Relaxed structures: Ta2CrN3

Hydrostatic pressure was applied to Ta2CrN3. The atoms and the lattice relaxed at each pressure.

Ta2CrN3 (P-62m), spin-polarized, relaxed in LAK (VASP):
{"group": "P-62m", "cell": {"a": 5.15, "c": 2.91}, "sites": [["Cr", "1a", 0, 0, 0], ["N", "3f", 0, 0.3793, 0], ["Ta", "2d", "1/3", "2/3", 0.5]]}

Ta2CrN3 (P-62m), at 3 GPa, spin-polarized, relaxed in PBEsol (VASP):
{"group": "P-62m", "cell": {"a": 5.042, "c": 2.868}, "sites": [["Cr", "1a", 0, 0, 0], ["N", "3f", 0, 0.3753, 0], ["Ta", "2d", "1/3", "2/3", 0.5]]}

Ta2CrN3 (P-62m), at 3 GPa, spin-polarized, relaxed in LAK (VASP):
{"group": "P-62m", "cell": {"a": 5.132, "c": 2.901}, "sites": [["Cr", "1a", 0, 0, 0], ["N", "3f", 0, 0.3792, 0], ["Ta", "2d", "1/3", "2/3", 0.5]]}

Ta2CrN3 (P-62m), at 6 GPa, spin-polarized, relaxed in PBEsol (VASP):
{"group": "P-62m", "cell": {"a": 5.026, "c": 2.861}, "sites": [["Cr", "1a", 0, 0, 0], ["N", "3f", 0, 0.3754, 0], ["Ta", "2d", "1/3", "2/3", 0.5]]}

Ta2CrN3 (P-62m), at 6 GPa, spin-polarized, relaxed in LAK (VASP):
{"group": "P-62m", "cell": {"a": 5.114, "c": 2.893}, "sites": [["Cr", "1a", 0, 0, 0], ["N", "3f", 0, 0.3791, 0], ["Ta", "2d", "1/3", "2/3", 0.5]]}

Ta2CrN3 (P-62m), at 9 GPa, spin-polarized, relaxed in PBEsol (VASP):
{"group": "P-62m", "cell": {"a": 5.011, "c": 2.854}, "sites": [["Cr", "1a", 0, 0, 0], ["N", "3f", 0, 0.3754, 0], ["Ta", "2d", "1/3", "2/3", 0.5]]}

Ta2CrN3 (P-62m), at 9 GPa, spin-polarized, relaxed in LAK (VASP):
{"group": "P-62m", "cell": {"a": 5.097, "c": 2.886}, "sites": [["Cr", "1a", 0, 0, 0], ["N", "3f", 0, 0.3791, 0], ["Ta", "2d", "1/3", "2/3", 0.5]]}

Ta2CrN3 (P-62m), at 12 GPa, spin-polarized, relaxed in PBEsol (VASP):
{"group": "P-62m", "cell": {"a": 4.996, "c": 2.847}, "sites": [["Cr", "1a", 0, 0, 0], ["N", "3f", 0, 0.3754, 0], ["Ta", "2d", "1/3", "2/3", 0.5]]}

Ta2CrN3 (P-62m), at 12 GPa, spin-polarized, relaxed in LAK (VASP):
{"group": "P-62m", "cell": {"a": 5.081, "c": 2.878}, "sites": [["Cr", "1a", 0, 0, 0], ["N", "3f", 0, 0.379, 0], ["Ta", "2d", "1/3", "2/3", 0.5]]}
